Crystal record: Ge3ZrTi2O9 (P4/mmm)

This crystal was built from Pb3HfTi2O9 (P4/mmm; itself made from PbTiO3 by substitution) by replacing Hf by Zr, then replacing Pb by Ge.

Structure relaxed by r2SCAN in the program VASP. Also run on that structure: mBJ (VASP). Relaxed separately: PBEsol (GPAW) and the machine-learned potential SevenNet-0.

Computing times, on virtual CPUs of a shared server
Method | k-points | One run
r2SCAN (VASP) | 8×8×3 | not given
PBEsol (GPAW) | 8×8×3 | 3.9 min on 8 CPUs
mBJ (VASP) | 8×8×3 | not given
SevenNet-0 | n/a | under 1 s on 1 CPU
One run is the wall time to compute the 15-atom cell from scratch, at fixed geometry with those k-points, plus any analysis of its bands, orbitals and charges, which differs between methods.

A machine-learned potential finds that this structure, once disturbed, distorts and gains at least 287 meV per atom.

Property | Method and value
Band gap (eV) | r2SCAN gives 1.14, mBJ gives 1.80, PBEsol gives 0.92
Formation energy (eV/atom) | r2SCAN gives −2.141, PBEsol gives −2.050, SevenNet-0 gives −1.963
Volume per atom (Å³) | r2SCAN gives 12.36, PBEsol gives 12.15, SevenNet-0 gives 12.66
Harmonic-mean electron mass (m_e) | r2SCAN gives 0.286
Harmonic-mean hole mass (m_e) | r2SCAN gives 1.56

In r2SCAN the gap is indirect; the valence edge is mainly O p; the conduction edge is mainly Ge p.

At 0 K, SevenNet-0 finds it unstable, with imaginary vibration at the zone centre (down to 299i cm⁻¹).

{"space_group": "P4/mmm (No. 123)", "abc_angstrom": [3.969, 3.969, 11.774], "angles": [90, 90, 90], "sites": [["O", "4i", 0, 0.5, 0.1622], ["O", "2h", 0.5, 0.5, 0.3205], ["O", "1c", 0.5, 0.5, 0], ["O", "2e", 0, 0.5, 0.5], ["Ti", "2h", 0.5, 0.5, 0.1631], ["Zr", "1d", 0.5, 0.5, 0.5], ["Ge", "2g", 0, 0, 0.311], ["Ge", "1a", 0, 0, 0]]}

Zr has 6 O at 1.98 to 2.11 Å; Ti has 6 O at 1.85 to 1.98 Å.